Relaxed structures: Y2NiZn

Films of Y2NiZn with (110) faces were cut to different thicknesses. Each has the bulk's composition, and bare surfaces. The in-plane lattice was held at the bulk's, and all atoms relaxed.

The (110) surface of Y2NiZn (P4/mmm), 4.8 Å film, relaxed in r2SCAN:
8
Lattice="6.9754 0 0 0 4.8845 0 0 0 15.4165" pbc="T T F"
Y 1.672 2.442 6.424
Y 5.304 2.442 6.424
Zn 3.488 0 6.667
Ni 0 0 6.997
Ni 0 2.442 8.419
Zn 3.488 2.442 8.749
Y 1.672 0 8.993
Y 5.304 0 8.993

The (110) surface of Y2NiZn (P4/mmm), 4.8 Å film, relaxed in PBEsol:
8
Lattice="6.8917 0 0 0 4.833 0 0 0 15.4165" pbc="T T F"
Y 1.644 2.416 6.435
Y 5.247 2.416 6.435
Zn 3.446 0 6.697
Ni 0 0 6.983
Ni 0 2.416 8.434
Zn 3.446 2.416 8.72
Y 1.644 0 8.981
Y 5.247 0 8.981

The (110) surface of Y2NiZn (P4/mmm), 7.2 Å film, relaxed in r2SCAN:
12
Lattice="6.9754 0 0 0 4.8845 0 0 0 17.833" pbc="T T F"
Y 1.654 2.442 6.473
Y 5.322 2.442 6.473
Zn 3.488 0 6.559
Ni 0 0 6.788
Y 1.647 0 8.917
Y 5.329 0 8.917
Ni 0 2.442 8.917
Zn 3.488 2.442 8.917
Ni 0 0 11.045
Zn 3.488 0 11.274
Y 1.654 2.442 11.36
Y 5.322 2.442 11.36

The (110) surface of Y2NiZn (P4/mmm), 7.2 Å film, relaxed in PBEsol:
12
Lattice="6.8917 0 0 0 4.833 0 0 0 17.833" pbc="T T F"
Y 1.629 2.416 6.499
Y 5.263 2.416 6.499
Zn 3.446 0 6.597
Ni 0 0 6.801
Y 1.628 0 8.917
Y 5.264 0 8.917
Ni 0 2.416 8.917
Zn 3.446 2.416 8.917
Ni 0 0 11.032
Zn 3.446 0 11.236
Y 1.629 2.416 11.334
Y 5.263 2.416 11.334

The (110) surface of Y2NiZn (P4/mmm), 9.7 Å film, relaxed in r2SCAN:
16
Lattice="6.9754 0 0 0 4.8845 0 0 0 20.2495" pbc="T T F"
Y 1.662 2.442 6.396
Y 5.313 2.442 6.396
Zn 3.488 0 6.593
Ni 0 0 6.84
Ni 0 2.442 8.581
Zn 3.488 2.442 8.752
Y 1.638 0 8.949
Y 5.337 0 8.949
Y 1.638 2.442 11.301
Y 5.337 2.442 11.301
Zn 3.488 0 11.498
Ni 0 0 11.669
Ni 0 2.442 13.41
Zn 3.488 2.442 13.656
Y 1.662 0 13.853
Y 5.313 0 13.853

The (110) surface of Y2NiZn (P4/mmm), 9.7 Å film, relaxed in PBEsol:
16
Lattice="6.8917 0 0 0 4.833 0 0 0 20.2495" pbc="T T F"
Y 1.639 2.416 6.434
Y 5.253 2.416 6.434
Zn 3.446 0 6.647
Ni 0 0 6.873
Ni 0 2.416 8.6
Zn 3.446 2.416 8.772
Y 1.621 0 8.968
Y 5.271 0 8.968
Y 1.621 2.416 11.281
Y 5.271 2.416 11.281
Zn 3.446 0 11.477
Ni 0 0 11.65
Ni 0 2.416 13.377
Zn 3.446 2.416 13.602
Y 1.639 0 13.815
Y 5.253 0 13.815

The (110) surface of Y2NiZn (P4/mmm), 12.1 Å film, relaxed in r2SCAN:
20
Lattice="6.9754 0 0 0 4.8845 0 0 0 22.666" pbc="T T F"
Y 1.655 2.442 6.423
Y 5.32 2.442 6.423
Zn 3.488 0 6.57
Ni 0 0 6.802
Ni 0 2.442 8.691
Zn 3.488 2.442 8.836
Y 1.637 0 8.927
Y 5.339 0 8.927
Ni 0 0 11.333
Zn 3.488 0 11.333
Y 1.641 2.442 11.333
Y 5.334 2.442 11.333
Y 1.637 0 13.739
Y 5.339 0 13.739
Zn 3.488 2.442 13.83
Ni 0 2.442 13.975
Ni 0 0 15.864
Zn 3.488 0 16.096
Y 1.655 2.442 16.243
Y 5.32 2.442 16.243

The (110) surface of Y2NiZn (P4/mmm), 12.1 Å film, relaxed in PBEsol:
20
Lattice="6.8917 0 0 0 4.833 0 0 0 22.666" pbc="T T F"
Y 1.631 2.416 6.47
Y 5.26 2.416 6.47
Zn 3.446 0 6.634
Ni 0 0 6.84
Ni 0 2.416 8.707
Zn 3.446 2.416 8.863
Y 1.616 0 8.956
Y 5.275 0 8.956
Ni 0 0 11.333
Zn 3.446 0 11.333
Y 1.617 2.416 11.333
Y 5.275 2.416 11.333
Y 1.616 0 13.71
Y 5.275 0 13.71
Zn 3.446 2.416 13.803
Ni 0 2.416 13.959
Ni 0 0 15.826
Zn 3.446 0 16.032
Y 1.631 2.416 16.196
Y 5.26 2.416 16.196
